Cubic Cu7Ni5Al4 from first principles

This crystal was built from Cu3Al (Fm-3m) by replacing 41.7% of the Cu by Ni in an ordered pattern.

How was it computed?
PBE: plane-wave DFT, gave the structure
PET-OMat-S: machine-learned potential, relaxed for itself
r2SCAN: meta-GGA DFT, relaxed for itself

Computing times, on virtual CPUs of a shared Intel Xeon (Granite Rapids) server
Method | k-points | One run
PBE | 6×6×6 | 2.2 min on 1 CPU
r2SCAN | 6×6×6 | 1.9 min on 1 CPU
PET-OMat-S | n/a | under 1 s on 1 CPU
One run is the wall time to compute the 16-atom cell from scratch, at fixed geometry with those k-points, plus any analysis of its bands, orbitals and charges, which differs between methods.

The density of states is a broadened average over interpolated bands, and can be 20% or more from the value at the Fermi level itself. The properties listed below are for a state with no moment on Ni.

Where are the atoms?
The crystal is cubic (P-43m). Its primitive cell in extended XYZ format, in Å:
16
Lattice="-5.7676 0 0 0 0 5.7676 0 5.7676 0" pbc="T T T"
Al -5.744 0.024 0.024
Al -5.744 2.86 2.86
Al -2.907 2.86 0.024
Al -2.907 0.024 2.86
Cu -2.883 2.885 2.885
Cu -2.883 5.767 5.767
Cu -0.001 5.767 2.885
Cu -0.001 2.885 5.767
Cu -4.326 4.326 4.326
Cu -1.442 4.326 1.442
Cu -1.442 1.442 4.326
Ni -4.326 1.442 1.442
Ni -1.442 4.326 4.326
Ni -1.442 1.442 1.442
Ni -4.326 1.442 4.326
Ni -4.326 4.326 1.442

What does the calculation predict?
Method | Formation energy (eV/atom) | Volume per atom (Å³) | Density of states within 0.4 eV of E_F (states/eV per atom)
PBE | −0.292 | 11.99 | 0.44
PET-OMat-S | −0.295 | 11.86 | n/a
r2SCAN | −0.292 | 11.56 | 0.41

It has no band gap in PBE. The force field EAM disagrees on the volume per atom, giving 12.94 Å³.

What is known of its stability?
At 0 K, PET-OMat-S finds almost no stiffness against one strain. Its PBE energy of mixing from Cu3Al and Ni3Al in the Fm-3m structure is −38 meV/atom.